Tetragonal LiMnAsO4 from first principles

The starting structure is that of LiMnPO4 (I-4), with P replaced by As.

Structure relaxed by PBE in the program VASP. Relaxed separately: the machine-learned potential PET-OMat-S.

Computing times, on virtual CPUs of a shared server
Method | k-points | One run
PBE (VASP) | 8×8×8 | 3.3 min on 2 CPUs
PET-OMat-S | n/a | under 1 s on 1 CPU
One run is the wall time to compute the 7-atom cell from scratch, at fixed geometry with those k-points, plus any analysis of its bands, orbitals and charges, which differs between methods.

The formation energy's elemental references include antiferromagnetic fcc Mn. Bulk LiMnAsO4 was computed with parallel spins. At its relaxed geometry under PBE, the lower of two antiparallel starts ends within 15 meV per magnetic atom, so the true order is left open.

The crystal is tetragonal, I-4 (No. 82), with a = 4.979 Å, c = 7.952 Å. Its sites are Li 2b (0, 0, 1/2); O 8g (0.303, 0.202, 0.124); Mn 2a (0, 0, 0); As 2d (1/2, 0, 1/4). Li has 4 O at 2.03 Å; Mn has 4 O at 2.06 Å; As has 4 O at 1.73 Å.

Property | PBE | PET-OMat-S
Band gap (eV) | 1.33 | n/a
Formation energy (eV/atom) | −1.569 | n/a
Spin moment per atom (μB) | 0.71 | n/a
Volume per atom (Å³) | 14.08 | 14.24
Bulk modulus (GPa) | 50 | 50
Harmonic-mean electron mass (m_e) | 0.451 | n/a
Shear modulus (GPa) | 17 | 17
Debye temperature from elasticity (K) | 315 | 312
Highest TO phonon at Γ (cm⁻¹) | 750 | 761

In PBE the valence edge is mainly Mn d and O p.

At 0 K, PBE finds no imaginary vibration at the zone centre.